Relaxed structures: Ti4AlN3

In Ti4AlN3, every Ti atom was replaced by Zr or Hf. Each began in the structure of Ti4AlN3, and the atoms and the lattice relaxed within its symmetry.

Hf4AlN3 (P63/mmc), held on the lattice of Ti4AlN3, relaxed in PBEsol (VASP):
{"group": "P6_3/mmc", "cell": {"a": 2.965, "c": 23.267}, "sites": [["Al", "2c", "1/3", "2/3", 0.25], ["Hf", "4e", 0, 0, 0.1617], ["Hf", "4f", "1/3", "2/3", 0.0557], ["N", "2a", 0, 0, 0], ["N", "4f", "1/3", "2/3", 0.6088]]}
